Relaxed structures: ZrO2

The amount of F in ZrO2 was varied, by putting it in place of one O atom in cells of 30, 12 and 6 atoms. In each cell the atoms and the lattice relaxed.

ZrO2 (I41/amd), relaxed in rSCAN (VASP):
{"group": "I4_1/amd", "origin": 2, "cell": {"a": 4.009, "c": 10.699}, "sites": [["O", "8e", 0, 0.25, 0.1738], ["Zr", "4b", 0, 0.25, 0.375]]}

F substituting for O in ZrO2 (I41/amd), 5% F, relaxed in r2SCAN (our DFT code):
30
Lattice="-2.8639 -5.3073 5.723 5.7157 -5.3073 2.8554 -2.8639 5.3073 5.723" pbc="T T T"
O 0.004 -3.159 2.858
Zr 1.516 -2.683 4.19
O 4.285 -5.796 4.287
O 1.445 -4.808 4.258
O 1.389 -0.568 4.324
O -1.445 0.522 4.298
Zr -1.481 2.67 4.304
Zr -2.864 -5.299 5.727
Zr 2.854 -5.299 5.714
O -2.834 -3.143 5.717
O 2.824 -3.143 5.725
F -0.005 -2.25 5.721
Zr -0.005 0.099 5.721
Zr 1.472 -7.945 7.137
O 1.41 -5.8 7.147
O -1.399 -0.568 7.117
O 1.436 0.522 7.143
O -1.455 -4.808 7.183
Zr -1.526 -2.683 7.251
O 0.026 -7.465 8.571
Zr -0.001 -5.301 8.587
O -0.014 -3.159 8.584
O -2.9 -2.158 8.594
O 2.842 -2.134 8.583
Zr -2.873 0.006 8.577
O 1.421 -4.8 10.01
Zr 1.421 -2.639 10.01
O -4.283 -0.492 10.017
O -2.869 -3.155 11.444
O 0 -2.134 11.436

F substituting for O in ZrO2 (I41/amd), 5% F, relaxed in PBEsol (our DFT code):
30
Lattice="-2.8534 -5.2786 5.7026 5.6959 -5.2786 2.8458 -2.8534 5.2786 5.7026" pbc="T T T"
O 0.005 -3.14 2.845
O 1.439 -4.785 4.245
Zr 1.51 -2.669 4.176
O 4.27 -5.763 4.272
O 1.384 -0.563 4.307
O -1.44 0.518 4.283
Zr -1.476 2.655 4.289
Zr -2.853 -5.271 5.706
Zr 2.844 -5.271 5.695
O -2.825 -3.125 5.697
O 2.816 -3.125 5.703
F -0.004 -2.236 5.7
Zr -0.004 0.1 5.7
Zr 1.467 -7.902 7.112
O 1.405 -5.766 7.122
O -1.393 -0.563 7.093
O 1.432 0.518 7.118
O -1.448 -4.785 7.156
Zr -1.519 -2.669 7.225
O 0.027 -7.427 8.54
Zr -2.861 0.006 8.545
Zr -0.001 -5.273 8.558
O -0.014 -3.14 8.555
O -2.889 -2.149 8.563
O 2.831 -2.125 8.552
O 1.417 -4.776 9.975
Zr 1.417 -2.625 9.975
O -4.267 -0.488 9.981
O -2.858 -3.133 11.403
O 0.003 -2.125 11.397

F substituting for O in ZrO2 (I41/amd), 12.5% F, relaxed in r2SCAN (our DFT code):
12
Lattice="-0.0246 0 5.7837 -5.7795 0 0.0246 0.0123 -5.2584 -2.8918" pbc="T T T"
O -4.328 -4.761 -1.445
Zr -4.415 -2.627 -1.375
Zr -2.89 -5.151 0.012
O -2.89 -3.096 0.012
O 0 -2.161 0
Zr -1.365 -2.627 1.399
O -1.452 -4.761 1.469
O -1.486 -0.521 1.489
Zr -0.012 -5.257 2.892
O -0.012 -3.102 2.892
F -2.902 -2.224 2.904
O -4.318 -0.521 4.32

F substituting for O in ZrO2 (I41/amd), 12.5% F, relaxed in PBEsol (our DFT code):
12
Lattice="-0.0256 0 5.7668 -5.7614 0 0.0256 0.0128 -5.2181 -2.8834" pbc="T T T"
O -4.311 -4.731 -1.443
Zr -4.4 -2.607 -1.371
Zr -2.881 -5.109 0.013
O -2.881 -3.064 0.013
O 0 -2.157 0
Zr 0 -0.002 0
Zr -1.361 -2.607 1.397
O -1.45 -4.731 1.468
O -1.479 -0.509 1.485
O -0.013 -3.073 2.883
F -2.894 -2.209 2.896
O -4.308 -0.509 4.307

F substituting for O in ZrO2 (I41/amd), 25% F, relaxed in r2SCAN (our DFT code):
6
Lattice="-2.9725 0 -2.9725 2.8981 0 -2.8981 -2.9353 -4.981 -0.0372" pbc="T T T"
O -1.523 -4.719 -4.422
Zr -1.523 -2.605 -4.422
O -1.523 -0.418 -4.422
F -2.973 -2.219 -2.973
Zr -0.037 -4.787 -2.935
O -0.037 -2.686 -2.935

F substituting for O in ZrO2 (I41/amd), 25% F, relaxed in PBEsol (our DFT code):
6
Lattice="-2.9625 0 -2.9625 2.8841 0 -2.8841 -2.9233 -4.9529 -0.0392" pbc="T T T"
O -1.52 -4.697 -4.404
Zr -1.52 -2.594 -4.404
O -1.52 -0.415 -4.404
F -2.962 -2.208 -2.962
Zr -0.039 -4.756 -2.923
O -0.039 -2.665 -2.923

F substituting for O in ZrO2 (I41/amd), 25% F, relaxed in PBE (Quantum ESPRESSO):
6
Lattice="-2.9884 0 -2.9884 2.9102 0 -2.9102 -2.9493 -5.0315 -0.0391" pbc="T T T"
O -1.533 -4.751 -4.444
Zr -1.533 -2.634 -4.444
O -1.533 -0.429 -4.444
F -2.988 -2.25 -2.988
Zr -0.039 -4.825 -2.949
O -0.039 -2.721 -2.949

F substituting for O in ZrO2 (I41/amd), 25% F, relaxed in rSCAN (VASP):
6
Lattice="-2.9698 0 -2.9698 2.8953 0 -2.8953 -2.9326 -4.9755 -0.0373" pbc="T T T"
O -1.522 -4.715 -4.418
Zr -1.522 -2.602 -4.418
O -1.522 -0.418 -4.418
F -2.97 -2.215 -2.97
Zr -0.037 -4.783 -2.933
O -0.037 -2.682 -2.933
